Relaxed structures: Na4MgSi2Se6

One point defect at a time was put into Na4MgSi2Se6: Mg-on-Na antisite (site 3 of 4); Cu interstitial. The perfect cell has 26 atoms. Its lattice was held, and the atoms relaxed.

A neutral Mg-on-Na antisite (site 3 of 4) in Na4MgSi2Se6 (C2), 26-atom cell, spin-polarized, relaxed in r2SCAN:
26
Lattice="-7.6515 0 0.0068 1.7972 -5.9278 6.7505 1.7972 5.9278 6.7505" pbc="T T T"
Se -2.344 -0.17 1.796
Si -2.109 1.764 3.015
Mg -0.984 -2.084 3.384
Na -4.841 -0.404 3.391
Si 0.116 1.765 3.709
Se -3.484 1.91 4.829
Se 0.253 -4.095 4.912
Se 0.264 -0.185 4.937
Se 0.543 3.597 5.003
Se -3.252 -2.358 5.08
Mg -2.029 -4.159 6.754
Na 1.797 -2.271 6.751
Na -2.029 0.073 6.754
Na 1.797 1.624 6.751
Na -2.029 3.735 6.754
Na 1.797 5.896 6.751
Se -0.805 -2.358 8.428
Se -4.6 3.597 8.505
Se -4.31 -4.095 8.596
Se -4.321 -0.185 8.57
Se -0.573 1.91 8.679
Si -4.173 1.765 9.799
Mg -3.073 -2.084 10.124
Na 0.784 -0.404 10.117
Si -1.948 1.764 10.493
Se -1.713 -0.17 11.712

A neutral Mg-on-Na antisite (site 3 of 4) in Na4MgSi2Se6 (C2), 26-atom cell, spin-polarized, relaxed in PBEsol:
26
Lattice="-7.632 0 -0.0098 1.8072 -5.8883 6.7281 1.8072 5.8883 6.7281" pbc="T T T"
Se -2.355 -0.166 1.738
Si -2.094 1.762 2.976
Mg -0.987 -2.074 3.36
Na -4.821 -0.412 3.368
Si 0.137 1.756 3.68
Se -3.471 1.904 4.799
Se 0.245 -4.051 4.914
Se 0.256 -0.202 4.904
Se 0.558 3.583 4.998
Se -3.219 -2.326 5.082
Mg -2.009 -4.185 6.723
Na 1.807 -2.248 6.728
Na -2.009 0.089 6.723
Na 1.807 1.598 6.728
Na -2.009 3.674 6.723
Na 1.807 5.873 6.728
Se -0.799 -2.326 8.365
Se -4.576 3.583 8.449
Se -4.263 -4.051 8.533
Se -4.274 -0.202 8.542
Se -0.547 1.904 8.647
Si -4.155 1.756 9.766
Mg -3.03 -2.074 10.087
Na 0.803 -0.412 10.079
Si -1.924 1.762 10.47
Se -1.663 -0.166 11.708

A neutral Cu interstitial in Na4MgSi2Se6 (C2), 26-atom cell, relaxed in r2SCAN:
27
Lattice="-7.6515 0 0.0068 1.7972 -5.9278 6.7505 1.7972 5.9278 6.7505" pbc="T T T"
Se -2.327 -0.232 1.9
Si -2.129 1.774 2.993
Mg -0.951 -2.057 3.443
Na -4.818 -0.434 3.483
Si 0.088 1.793 3.694
Se -3.491 1.958 4.811
Se 0.363 -3.98 4.896
Se 0.28 -0.113 4.957
Se 0.531 3.635 4.958
Se -3.258 -2.32 5.195
Na -1.8 -4.579 6.606
Na 1.691 -2.197 6.726
Na -1.993 0.208 6.72
Na 1.751 5.861 6.724
Na -5.824 1.67 6.801
Na -2.076 3.727 6.801
Cu -3.195 -2.398 7.649
Se -0.819 -2.376 8.387
Se -4.276 -0.332 8.405
Se -4.591 3.721 8.496
Se -4.437 -4.263 8.589
Se -0.56 1.962 8.709
Si -4.2 1.809 9.735
Na 0.82 -0.341 10.031
Mg -3.056 -1.965 10.271
Si -1.993 1.836 10.5
Se -1.751 -0.146 11.663

A neutral Cu interstitial in Na4MgSi2Se6 (C2), 26-atom cell, relaxed in PBEsol:
27
Lattice="-7.632 0 -0.0098 1.8072 -5.8883 6.7281 1.8072 5.8883 6.7281" pbc="T T T"
Se -2.306 -0.255 1.888
Si -2.119 1.763 2.968
Mg -0.938 -2.048 3.433
Na -4.793 -0.445 3.468
Si 0.094 1.784 3.682
Se -3.482 1.952 4.79
Se 0.364 -3.964 4.87
Se 0.285 -0.127 4.94
Se 0.523 3.63 4.952
Se -3.224 -2.287 5.192
Na -1.792 -4.577 6.584
Na 1.71 -2.199 6.7
Na -1.967 0.234 6.693
Na -5.808 1.664 6.746
Na 1.758 5.842 6.701
Na -2.057 3.697 6.767
Cu -3.153 -2.369 7.619
Se -0.802 -2.353 8.324
Se -4.255 -0.3 8.373
Se -4.559 3.697 8.442
Se -4.38 -4.229 8.544
Se -0.52 1.964 8.666
Si -4.154 1.787 9.68
Na 0.811 -0.353 9.988
Mg -3.042 -1.972 10.227
Si -1.954 1.83 10.464
Se -1.733 -0.163 11.618
